CsAlSiO4 (P63)

This crystal was modelled from KAlSiO4 (P63) by replacing K by Cs.

How was it computed?
The geometry is from PBE (VASP, 520 eV cutoff) under symmetry constraints. Single-point runs followed with the hybrid HSE06@PBE (GPAW). Values from the machine-learned potential SevenNet-l3i5 follow a separate relaxation.

Computing times, on virtual CPUs of a shared server
Method | k-points | One run
PBE (VASP) | 6×6×3 | not given
HSE06@PBE (GPAW) | 3×3×2 | 1.9 min on 4 CPUs
SevenNet-l3i5 | n/a | under 1 s on 1 CPU
One run is the wall time to compute the 14-atom cell from scratch, at fixed geometry with those k-points, plus any analysis of its bands, orbitals and charges, which differs between methods.

Where are the atoms?
data_CsAlSiO4
_symmetry_space_group_name_H-M 'P63'
_symmetry_Int_Tables_number 173
_cell_length_a 5.497
_cell_length_b 5.497
_cell_length_c 8.916
_cell_angle_alpha 90
_cell_angle_beta 90
_cell_angle_gamma 120
loop_
_atom_site_label
_atom_site_fract_x
_atom_site_fract_y
_atom_site_fract_z
O1 0.0129 0.4551 0.49
O2 0.3333 0.6667 0.2478
Al1 0.3333 0.6667 0.0503
Si1 0.3333 0.6667 0.4316
Cs1 0 0 0.2409

What is known of its stability?
At 0 K, SevenNet-l3i5 finds no imaginary vibration in a supercell of 56 atoms.

What does the calculation predict?
Band gap (eV): PBE gives 4.67, HSE06@PBE gives 6.37
Formation energy (eV/atom): PBE gives −2.784, SevenNet-l3i5 gives −2.777
Volume per atom (Å³): PBE gives 16.66, SevenNet-l3i5 gives 16.61
Bulk modulus (GPa): SevenNet-l3i5 gives 67
Harmonic-mean electron mass (m_e): PBE gives 0.429

In PBE the gap is nearly direct; the valence edge is mainly O p.

What has been measured?
A sample of this composition has been made, with a cell that fits Pna21 (Gatta et al., 2008).